Relaxed structures: K2AuAsS4

One point defect at a time was put into K2AuAsS4: K vacancy (11-fold site); K vacancy (6-fold site); As vacancy. The perfect cell has 32 atoms. Its lattice was held, and the atoms relaxed.

K2AuAsS4 (P21/m), relaxed in r2SCAN:
{"group": "P2_1/m", "cell": {"a": 6.61, "b": 6.934, "c": 9.566, "beta": 92.78}, "sites": [["As", "2e", 0.276, 0.25, 0.2806], ["Au", "2a", 0, 0, 0], ["K", "2e", 0.1985, 0.75, 0.5351], ["K", "2e", 0.4646, 0.25, 0.8376], ["S", "2e", 0.309, 0.25, 0.5043], ["S", "2e", 0.4492, 0.75, 0.8284], ["S", "4f", 0.0954, 0.5127, 0.234]]}

K2AuAsS4 (P21/m), relaxed in PBEsol:
{"group": "P2_1/m", "cell": {"a": 6.523, "b": 6.825, "c": 9.506, "beta": 91.72}, "sites": [["As", "2e", 0.2789, 0.25, 0.2785], ["Au", "2a", 0, 0, 0], ["K", "2e", 0.2012, 0.75, 0.536], ["K", "2e", 0.4605, 0.25, 0.8403], ["S", "2e", 0.304, 0.25, 0.5042], ["S", "2e", 0.4375, 0.75, 0.8304], ["S", "4f", 0.0974, 0.5187, 0.2324]]}

K2AuAsS4 (P21/m), relaxed in r2SCAN+D4:
{"group": "P2_1/m", "cell": {"a": 6.527, "b": 6.878, "c": 9.482, "beta": 92.04}, "sites": [["As", "2e", 0.28, 0.25, 0.2808], ["Au", "2a", 0, 0, 0], ["K", "2e", 0.1973, 0.75, 0.5352], ["K", "2e", 0.4563, 0.25, 0.8375], ["S", "2e", 0.3105, 0.25, 0.5061], ["S", "2e", 0.4412, 0.75, 0.8306], ["S", "4f", 0.0978, 0.5145, 0.2348]]}

A neutral K vacancy (11-fold site) in K2AuAsS4 (P21/m), 32-atom cell, relaxed in r2SCAN:
31
Lattice="-6.6096 6.9339 -0.0109 -6.6096 -6.9339 -0.0109 6.1306 0 9.565" pbc="T T T"
Au -6.614 -3.451 0.044
Au -0.005 -0.016 0.055
K -3.084 1.733 1.525
S -9.668 -1.746 1.589
S -3.058 -1.72 1.6
K -9.84 1.733 1.651
S -6.134 0.092 2.18
S -6.134 3.375 2.18
S -6.108 -3.53 2.274
S 0.501 0.063 2.285
As -4.902 -1.701 2.678
As -4.902 5.168 2.678
K -8.104 -1.815 4.438
K -1.495 -1.652 4.449
S -2.167 -5.2 4.75
S -2.316 1.733 4.707
S -4.763 -1.566 4.789
S -4.763 5.033 4.789
K -5.531 1.733 5.109
As -2.151 1.733 6.819
As -2.195 -5.2 6.87
S -0.978 -0.096 7.299
S -0.978 3.563 7.299
S -0.974 -3.389 7.378
S -7.584 -0.078 7.367
K -4.052 -1.801 7.947
S -3.988 1.733 7.923
S 2.558 1.733 7.905
K 2.557 -1.666 7.958
Au -0.504 -0.002 9.524
Au -0.504 3.469 9.524

A neutral K vacancy (11-fold site) in K2AuAsS4 (P21/m), 32-atom cell, relaxed in PBEsol:
31
Lattice="-6.5225 6.8246 -0.0698 -6.5225 -6.8246 -0.0698 6.135 0 9.5679" pbc="T T T"
Au -6.532 -3.395 -0.011
Au -0.01 -0.017 0.059
S -9.454 -1.716 1.478
S -2.932 -1.696 1.548
K -9.654 1.706 1.533
K -3.028 1.706 1.458
S -6.03 0.127 2.101
S -6.03 3.286 2.101
S -6.002 -3.522 2.198
S 0.52 0.109 2.268
As -4.799 -1.678 2.604
As -4.799 5.09 2.604
K -7.979 -1.782 4.331
K -1.456 -1.63 4.401
S -2.048 -5.118 4.702
S -4.692 -1.537 4.724
S -2.205 1.706 4.655
S -4.692 4.949 4.724
K -5.385 1.706 5.046
As -2.125 -5.118 6.829
As -2.069 1.706 6.777
S -0.904 -3.297 7.344
S -7.426 -0.115 7.274
S -0.909 -0.145 7.26
S -0.909 3.557 7.26
K -3.935 -1.758 7.895
S -3.928 1.706 7.861
S 2.517 1.706 7.896
K 2.587 -1.655 7.964
Au -0.417 -0.012 9.467
Au -0.417 3.424 9.467

A neutral K vacancy (11-fold site) in K2AuAsS4 (P21/m), 32-atom cell, relaxed in r2SCAN+D4:
31
Lattice="-6.527 6.8785 -0.0521 -6.527 -6.8785 -0.0521 6.1136 0 9.5251" pbc="T T T"
Au -6.533 -3.431 0.002
Au -0.006 -0.008 0.054
S -9.487 -1.73 1.499
K -3.005 1.72 1.496
S -2.96 -1.709 1.551
K -9.652 1.72 1.561
S -6.035 0.098 2.136
S -6.035 3.341 2.136
S -6.004 -3.523 2.226
S 0.523 0.083 2.278
As -4.802 -1.694 2.629
As -4.802 5.133 2.629
K -7.973 -1.789 4.352
K -1.446 -1.651 4.404
S -2.245 1.72 4.63
S -2.148 -5.159 4.681
S -4.67 -1.561 4.74
S -4.67 5.001 4.74
K -5.442 1.72 5.034
As -2.088 1.72 6.741
As -2.167 -5.159 6.799
S -0.917 -0.107 7.222
S -0.917 3.547 7.222
S -0.938 -3.354 7.303
S -7.465 -0.085 7.251
S -3.925 1.72 7.843
K -3.984 -1.775 7.862
K 2.543 -1.664 7.914
S 2.508 1.72 7.88
Au -0.434 -0.003 9.444
Au -0.434 3.442 9.444

A neutral K vacancy (6-fold site) in K2AuAsS4 (P21/m), 32-atom cell, relaxed in r2SCAN:
31
Lattice="-6.6096 6.9339 -0.0109 -6.6096 -6.9339 -0.0109 6.1306 0 9.565" pbc="T T T"
Au -6.615 -3.437 0.011
Au -6.615 6.904 0.011
K -3.206 1.733 1.527
S -9.681 -1.919 1.639
S -3.072 -1.548 1.65
S -6.117 -3.502 2.23
S 0.492 0.035 2.241
S -6.228 0.068 2.233
S -6.228 3.399 2.233
As -4.922 -1.68 2.678
As -4.922 5.147 2.678
K -1.571 -1.775 4.438
K -8.181 -1.692 4.427
S -2.231 -5.2 4.742
S -2.216 1.733 4.7
S -4.831 -1.694 4.816
S -4.831 5.161 4.816
K 1.16 1.733 5.006
K -5.513 1.733 5.095
As -2.147 1.733 6.837
As -2.158 -5.2 6.862
S -0.959 -3.384 7.345
S -7.568 -0.083 7.334
S -0.914 -0.065 7.303
S -0.914 3.532 7.303
S -3.977 1.733 7.897
S 2.584 1.733 7.902
K 2.655 -1.828 8.07
K -3.954 -1.639 8.059
Au -0.502 0.007 9.55
Au -0.502 3.46 9.55

A neutral K vacancy (6-fold site) in K2AuAsS4 (P21/m), 32-atom cell, relaxed in PBEsol:
31
Lattice="-6.5225 6.8246 -0.0698 -6.5225 -6.8246 -0.0698 6.135 0 9.5679" pbc="T T T"
Au -6.542 -3.371 -0.046
Au -6.542 6.783 -0.046
S -9.454 -1.898 1.529
K -3.138 1.706 1.458
S -2.931 -1.515 1.599
S -6.007 -3.489 2.149
S -6.117 0.101 2.155
S 0.516 0.076 2.219
S -6.117 3.312 2.155
As -4.808 -1.656 2.599
As -4.808 5.068 2.599
K -8.045 -1.673 4.323
K -1.523 -1.739 4.393
S -2.124 -5.118 4.695
S -4.752 -1.674 4.746
S -2.106 1.706 4.651
S -4.752 5.086 4.746
K -5.373 1.706 5.024
K 1.211 1.706 4.989
As -2.09 -5.118 6.824
As -2.074 1.706 6.796
S -7.424 -0.128 7.241
S -0.902 -3.284 7.31
S -0.841 -0.103 7.266
S -0.841 3.515 7.266
S -3.929 1.706 7.829
S 2.536 1.706 7.889
K -3.85 -1.616 8.011
K 2.673 -1.796 8.081
Au -0.408 0.005 9.494
Au -0.408 3.407 9.494

A neutral K vacancy (6-fold site) in K2AuAsS4 (P21/m), 32-atom cell, relaxed in r2SCAN+D4:
31
Lattice="-6.527 6.8785 -0.0521 -6.527 -6.8785 -0.0521 6.1136 0 9.5251" pbc="T T T"
Au -6.552 0.003 -0.051
Au -6.552 3.436 -0.051
Au -6.526 -3.422 -0.038
Au -6.526 6.861 -0.038
S -9.486 -1.887 1.543
K -3.099 1.72 1.499
S -2.959 -1.552 1.595
S -6.001 -3.499 2.174
S -6.108 0.074 2.187
S 0.526 0.06 2.226
S -6.108 3.365 2.187
As -4.808 -1.678 2.624
As -4.808 5.117 2.624
K -8.037 -1.684 4.342
K -1.51 -1.755 4.394
S -2.182 1.72 4.642
S -2.19 -5.159 4.66
S -4.726 -1.695 4.762
S -4.726 5.134 4.762
K -5.423 1.72 5.026
K 1.154 1.72 4.983
As -2.118 -5.159 6.779
As -2.113 1.72 6.78
S -7.445 -0.093 7.213
S -0.88 -0.078 7.235
S -0.88 3.518 7.235
S -0.918 -3.346 7.265
S -3.937 1.72 7.849
S 2.547 1.72 7.869
K 2.621 -1.797 8.011
K -3.906 -1.642 7.959

A neutral As vacancy in K2AuAsS4 (P21/m), 32-atom cell, relaxed in r2SCAN:
31
Lattice="-6.6096 6.9339 -0.0109 -6.6096 -6.9339 -0.0109 6.1306 0 9.565" pbc="T T T"
Au -6.631 -0.023 0.053
Au -6.631 3.49 0.053
K -9.751 1.733 1.547
S -9.699 -1.793 1.641
S -3.089 -1.674 1.652
K -3.218 1.733 1.655
S -6.103 -3.59 2.185
S 0.506 0.123 2.196
S -6.153 0.1 2.291
S -6.153 3.367 2.291
As -4.968 -1.74 2.695
As -4.968 5.207 2.695
K -8.176 -1.805 4.451
K -1.567 -1.662 4.462
S -2.304 -5.2 4.847
S -4.836 -1.816 4.842
S -2.303 1.733 4.758
S -4.836 5.283 4.842
K 1.014 1.733 5.077
K -5.63 1.733 5.19
S -2.324 -5.2 6.852
As -2.134 1.733 6.907
S -1.271 -3.35 7.366
S -0.958 -0.152 7.383
S -7.881 -0.117 7.355
S -0.958 3.618 7.383
S -4.045 1.733 7.937
K 2.552 -1.973 8.045
K -4.058 -1.494 8.034
Au -0.631 -3.504 9.55
Au 5.978 0.037 9.561

A neutral As vacancy in K2AuAsS4 (P21/m), 32-atom cell, relaxed in PBEsol:
31
Lattice="-6.5225 6.8246 -0.0698 -6.5225 -6.8246 -0.0698 6.135 0 9.5679" pbc="T T T"
Au -6.557 -0.024 0.004
Au -6.557 3.436 0.004
K -9.585 1.706 1.415
S -9.48 -1.769 1.526
S -2.957 -1.643 1.596
K -3.113 1.706 1.622
S -5.991 -3.576 2.095
S -6.037 0.147 2.214
S 0.532 0.164 2.165
S -6.037 3.266 2.214
As -4.861 -1.712 2.617
As -4.861 5.125 2.617
K -8.046 -1.774 4.341
K -1.523 -1.638 4.411
S -2.201 1.706 4.713
S -2.195 -5.118 4.807
S -4.758 -1.801 4.774
S -4.758 5.213 4.774
K 1.056 1.706 5.049
K -5.485 1.706 5.113
S -2.242 -5.118 6.816
As -2.069 1.706 6.873
S -1.209 -3.272 7.325
S -7.732 -0.14 7.255
S -0.901 -0.197 7.359
S -0.901 3.609 7.359
S -4.008 1.706 7.872
K -3.971 -1.478 7.985
K 2.551 -1.934 8.055
Au -0.544 -3.457 9.489
Au 5.978 0.045 9.559

A neutral As vacancy in K2AuAsS4 (P21/m), 32-atom cell, relaxed in r2SCAN+D4:
31
Lattice="-6.527 6.8785 -0.0521 -6.527 -6.8785 -0.0521 6.1136 0 9.5251" pbc="T T T"
Au -6.542 -0.019 0.012
Au -6.542 3.458 0.012
S -9.515 -1.778 1.546
K -9.57 1.72 1.484
S -2.988 -1.661 1.598
K -3.129 1.72 1.589
S -6 -3.572 2.137
S -6.047 0.113 2.244
S 0.527 0.133 2.189
S -6.047 3.327 2.244
As -4.865 -1.726 2.644
As -4.865 5.165 2.644
K -8.039 -1.792 4.362
K -1.512 -1.648 4.414
S -2.258 1.72 4.687
S -2.249 -5.159 4.771
S -4.738 -1.8 4.791
S -4.738 5.239 4.791
K -5.536 1.72 5.123
K 1.034 1.72 5.061
S -2.289 -5.159 6.775
As -2.09 1.72 6.835
S -7.766 -0.125 7.244
S -1.239 -3.314 7.296
S -0.905 -0.16 7.308
S -0.905 3.599 7.308
K -4.017 -1.497 7.944
S -3.994 1.72 7.873
K 2.51 -1.942 7.996
Au -0.57 -3.482 9.47
Au 5.957 0.042 9.522
